Relaxed structures: GaAlP2

In GaAlP2, every Al atom was replaced by In or Sb. Each began in the structure of GaAlP2, and the atoms and the lattice relaxed within its symmetry.

GaInP2 (P3m1), relaxed in LDA:
{"group": "P3m1", "cell": {"a": 3.95, "c": 13.091}, "sites": [["Ga", "1a", 0, 0, 0.7572], ["Ga", "1c", "2/3", "1/3", 0.993], ["In", "1a", 0, 0, 0.2441], ["In", "1c", "2/3", "1/3", 0.5084], ["P", "1a", 0, 0, 0.4356], ["P", "1a", 0, 0, 0.937], ["P", "1c", "2/3", "1/3", 0.1715], ["P", "1c", "2/3", "1/3", 0.7012]]}

GaSbP2 (P3m1), unstable to distortion according to a learned potential, relaxed in LDA:
{"group": "P3m1", "cell": {"a": 3.778, "c": 15.027}, "sites": [["Ga", "1a", 0, 0, 0.7726], ["Ga", "1c", "2/3", "1/3", 0.9825], ["P", "1a", 0, 0, 0.4341], ["P", "1a", 0, 0, 0.932], ["P", "1c", "2/3", "1/3", 0.1412], ["P", "1c", "2/3", "1/3", 0.7214], ["Sb", "1a", 0, 0, 0.2354], ["Sb", "1c", "2/3", "1/3", 0.5287]]}

GaSbP2 (P3m1), held on the lattice of GaAlP2, relaxed in LDA:
{"group": "P3m1", "cell": {"a": 3.817, "c": 12.57}, "sites": [["Ga", "1a", 0, 0, 0.7611], ["Ga", "1c", "2/3", "1/3", 0.9669], ["P", "1a", 0, 0, 0.4335], ["P", "1a", 0, 0, 0.94], ["P", "1c", "2/3", "1/3", 0.1458], ["P", "1c", "2/3", "1/3", 0.7302], ["Sb", "1a", 0, 0, 0.2368], ["Sb", "1c", "2/3", "1/3", 0.5337]]}
